Relaxed structures: Zr2PdNi3Al2

One point defect at a time was put into Zr2PdNi3Al2: Ni-on-Al antisite (next to 6 Ni); Zr vacancy (next to 6 Al, 7 Ni and 1 Pd). The perfect cell has 32 atoms. Its lattice was held, and the atoms relaxed.

Zr2PdNi3Al2 (P3m1), relaxed in optPBE-vdW (VASP):
{"group": "P3m1", "cell": {"a": 4.162, "c": 8.29}, "sites": [["Al", "1c", "2/3", "1/3", 0.2776], ["Al", "1c", "2/3", "1/3", 0.758], ["Ni", "1a", 0, 0, 0.3518], ["Ni", "1a", 0, 0, 0.6765], ["Ni", "1b", "1/3", "2/3", 0.8404], ["Pd", "1b", "1/3", "2/3", 0.1734], ["Zr", "1a", 0, 0, 0.9989], ["Zr", "1b", "1/3", "2/3", 0.5191]]}

A neutral Ni-on-Al antisite (next to 6 Ni) in Zr2PdNi3Al2 (P3m1), 32-atom cell, relaxed in r2SCAN (our DFT code):
{"group": "P3m1", "cell": {"a": 8.243, "c": 8.24}, "sites": [["Al", "1b", "1/3", "2/3", 0.7283], ["Al", "3d", 0.3327, 0.1663, 0.2436], ["Al", "3d", 0.3328, 0.1664, 0.7202], ["Ni", "1a", 0, 0, 0.3228], ["Ni", "1a", 0, 0, 0.6459], ["Ni", "1b", "1/3", "2/3", 0.238], ["Ni", "1c", "2/3", "1/3", 0.1618], ["Ni", "3d", 0.1665, 0.333, 0.1638], ["Ni", "3d", 0.5001, 0.0001, 0.3184], ["Ni", "3d", 0.5001, 0.0001, 0.65], ["Pd", "1c", "2/3", "1/3", 0.8288], ["Pd", "3d", 0.166, 0.332, 0.8255], ["Zr", "1a", 0, 0, 0.0001], ["Zr", "1c", "2/3", "1/3", 0.4816], ["Zr", "3d", 0.0073, 0.5037, 0.0029], ["Zr", "3d", 0.1727, 0.3454, 0.4791]]}

A neutral Ni-on-Al antisite (next to 6 Ni) in Zr2PdNi3Al2 (P3m1), 32-atom cell, relaxed in PBEsol (our DFT code):
{"group": "P3m1", "cell": {"a": 8.229, "c": 8.133}, "sites": [["Al", "1a", 0, 0, 0.7288], ["Al", "3d", 0.5002, 0.0004, 0.7206], ["Al", "3d", 0.5004, 0.0007, 0.2431], ["Ni", "1a", 0, 0, 0.2382], ["Ni", "1b", "1/3", "2/3", 0.161], ["Ni", "1c", "2/3", "1/3", 0.3242], ["Ni", "1c", "2/3", "1/3", 0.646], ["Ni", "3d", 0.1667, 0.3335, 0.6499], ["Ni", "3d", 0.1669, 0.3338, 0.3199], ["Ni", "3d", 0.3336, 0.1668, 0.1627], ["Pd", "1b", "1/3", "2/3", 0.8291], ["Pd", "3d", 0.3348, 0.1674, 0.8257], ["Zr", "1b", "1/3", "2/3", 0.4818], ["Zr", "1c", "2/3", "1/3", 0.9993], ["Zr", "3d", 0.1629, 0.3257, 0.0021], ["Zr", "3d", 0.3208, 0.1604, 0.4791]]}

A neutral Ni-on-Al antisite (next to 6 Ni) in Zr2PdNi3Al2 (P3m1), 32-atom cell, relaxed in optPBE-vdW (VASP):
{"group": "P3m1", "cell": {"a": 8.325, "c": 8.29}, "sites": [["Al", "1a", 0, 0, 0.272], ["Al", "3d", 0.5002, 0.0004, 0.2798], ["Al", "3d", 0.5003, 0.0006, 0.7568], ["Ni", "1a", 0, 0, 0.7621], ["Ni", "1b", "1/3", "2/3", 0.8399], ["Ni", "1c", "2/3", "1/3", 0.3549], ["Ni", "1c", "2/3", "1/3", 0.675], ["Ni", "3d", 0.1667, 0.3334, 0.3514], ["Ni", "3d", 0.1676, 0.3353, 0.6793], ["Ni", "3d", 0.3354, 0.1677, 0.838], ["Pd", "1b", "1/3", "2/3", 0.1704], ["Pd", "3d", 0.3346, 0.1673, 0.1738], ["Zr", "1b", "1/3", "2/3", 0.518], ["Zr", "1c", "2/3", "1/3", 0.9999], ["Zr", "3d", 0.1628, 0.3256, 0.9967], ["Zr", "3d", 0.3212, 0.1606, 0.521]]}

A neutral Zr vacancy (next to 6 Al, 7 Ni and 1 Pd) in Zr2PdNi3Al2 (P3m1), 32-atom cell, relaxed in r2SCAN (our DFT code):
{"group": "P3m1", "cell": {"a": 8.243, "c": 8.24}, "sites": [["Al", "1c", "2/3", "1/3", 0.226], ["Al", "1c", "2/3", "1/3", 0.7343], ["Al", "3d", 0.1683, 0.3365, 0.2544], ["Al", "3d", 0.1688, 0.3376, 0.7104], ["Ni", "1a", 0, 0, 0.1986], ["Ni", "1b", "1/3", "2/3", 0.3266], ["Ni", "1b", "1/3", "2/3", 0.6454], ["Ni", "3d", 0.0021, 0.501, 0.1598], ["Ni", "3d", 0.3388, 0.1694, 0.3174], ["Ni", "3d", 0.3404, 0.1702, 0.6519], ["Pd", "1a", 0, 0, 0.7828], ["Pd", "3d", 0.002, 0.501, 0.8312], ["Zr", "1b", "1/3", "2/3", 0.003], ["Zr", "3d", 0.3127, 0.1563, 0.9996], ["Zr", "3d", 0.5064, 0.0128, 0.4821]]}

A neutral Zr vacancy (next to 6 Al, 7 Ni and 1 Pd) in Zr2PdNi3Al2 (P3m1), 32-atom cell, relaxed in PBEsol (our DFT code):
{"group": "P3m1", "cell": {"a": 8.229, "c": 8.133}, "sites": [["Al", "1a", 0, 0, 0.2206], ["Al", "1a", 0, 0, 0.7406], ["Al", "3d", 0.5015, 0.0031, 0.2562], ["Al", "3d", 0.5021, 0.0041, 0.708], ["Ni", "1b", "1/3", "2/3", 0.1991], ["Ni", "1c", "2/3", "1/3", 0.3284], ["Ni", "1c", "2/3", "1/3", 0.6458], ["Ni", "3d", 0.1629, 0.3257, 0.6517], ["Ni", "3d", 0.1638, 0.3276, 0.319], ["Ni", "3d", 0.3355, 0.1678, 0.1594], ["Pd", "1b", "1/3", "2/3", 0.7807], ["Pd", "3d", 0.3358, 0.1679, 0.8313], ["Zr", "1c", "2/3", "1/3", 0.0026], ["Zr", "3d", 0.1786, 0.3572, 0.9984], ["Zr", "3d", 0.3184, 0.1592, 0.4822]]}

A neutral Zr vacancy (next to 6 Al, 7 Ni and 1 Pd) in Zr2PdNi3Al2 (P3m1), 32-atom cell, relaxed in optPBE-vdW (VASP):
{"group": "P3m1", "cell": {"a": 8.325, "c": 8.29}, "sites": [["Al", "1a", 0, 0, 0.2693], ["Al", "1a", 0, 0, 0.7686], ["Al", "3d", 0.0003, 0.5001, 0.7467], ["Al", "3d", 0.5001, 0.0002, 0.29], ["Ni", "1b", "1/3", "2/3", 0.82], ["Ni", "1c", "2/3", "1/3", 0.3538], ["Ni", "1c", "2/3", "1/3", 0.6741], ["Ni", "3d", 0.1632, 0.3265, 0.3502], ["Ni", "3d", 0.164, 0.3281, 0.6793], ["Ni", "3d", 0.3354, 0.1677, 0.8406], ["Pd", "1b", "1/3", "2/3", 0.1995], ["Pd", "3d", 0.3361, 0.168, 0.1693], ["Zr", "1c", "2/3", "1/3", 0.9968], ["Zr", "3d", 0.1734, 0.3467, 0.9998], ["Zr", "3d", 0.3252, 0.1626, 0.5179]]}
